MoGaO2 (R-3m)

The starting structure is a calculated one from the Alexandria database (agm002776084).

We optimised the atoms and lattice with plane-wave r2SCAN in VASP, keeping the symmetry. We then ran the hybrid HSE06 (VASP) and RPA@r2SCAN (VASP) on the result. For comparison we relaxed it with the machine-learned potential PET-MAD-S 1.6.

Computing times, on virtual CPUs of a shared Intel Xeon server
Method | k-points | One run
r2SCAN (VASP) | 14×14×14 | not given
rSCAN (VASP) | 14×14×14 | not given
TASK (VASP) | 14×14×14 | not given
HSE06 (VASP) | 12×12×12 | not given
RPA@r2SCAN (VASP) | n/a | not given
PET-MAD-S 1.6 | n/a | under 1 s on 1 CPU
PBEsol+DMFT (w2dynamics) | 16×16×16 | 9.1 min on 8 CPUs
One run is the wall time to compute the 4-atom cell from scratch, at fixed geometry with those k-points, plus any analysis of its bands, orbitals and charges, which differs between methods. HSE06 (VASP) takes its exact exchange from every second k-point along each axis. The RPA's time for a cell covers about twenty starts of its program, on the primitive cell and several k-meshes, which count as one run. DMFT's k-points and times are for primitive cells, which can have fewer atoms, and one run covers its bands and all the iterations of its loop.

A machine-learned potential finds that this structure, once disturbed, distorts and gains at least 31 meV per atom. The RPA's numerical error is about 5 meV per atom in a crystal with a clear gap and 15 in one without, or at times three times that, so it doesn't resolve smaller differences. The Fermi velocity is from interpolated bands, which at times puts it 10 to 20% too low. HSE06 tends to make a metal's bands too wide and its moments too large, so a GGA is often nearer to measurement. The density of states is a broadened average over interpolated bands, and can be 20% or more from the value at the Fermi level itself.

Property | Method and value
Formation energy (eV/atom) | r2SCAN gives −1.463, RPA@r2SCAN gives −1.379
Volume per atom (Å³) | r2SCAN gives 11.31, PET-MAD-S 1.6 gives 11.19
Bulk modulus (GPa) | PET-MAD-S 1.6 gives 161
Density of states at E_F (states/eV per atom) | r2SCAN gives 0.33, HSE06 gives 0.19
Mean Fermi velocity (10⁵ m/s) | r2SCAN gives 6.3, HSE06 gives 9.1

It has no band gap in r2SCAN. It has none in HSE06 either. Dynamical mean-field theory (PBEsol+DMFT in w2dynamics; U = 3.7 eV and J = 0.53 eV on Mo d; a static U of 8 eV on O p) describes the paramagnet at 600 K. Such results depend on U and J, and some true Mott insulators stay metals. The paramagnet is a Fermi liquid. It has a mass enhancement of 1.1 and no large unscreened d moment.

At 0 K, PET-MAD-S 1.6 finds it unstable, with imaginary vibration in a supercell of 64 atoms (down to 408i cm⁻¹).

The crystal is trigonal (R-3m). Its primitive cell in fractional coordinates:
a, b, c = 2.771, 2.771, 6.991 Å; α, β, γ = 101.43°, 90°, 120°
O 0.9001 0.8001 0.7002
O 0.0999 0.1999 0.2998
Ga 0 0 0
Mo 0.5 0 0.5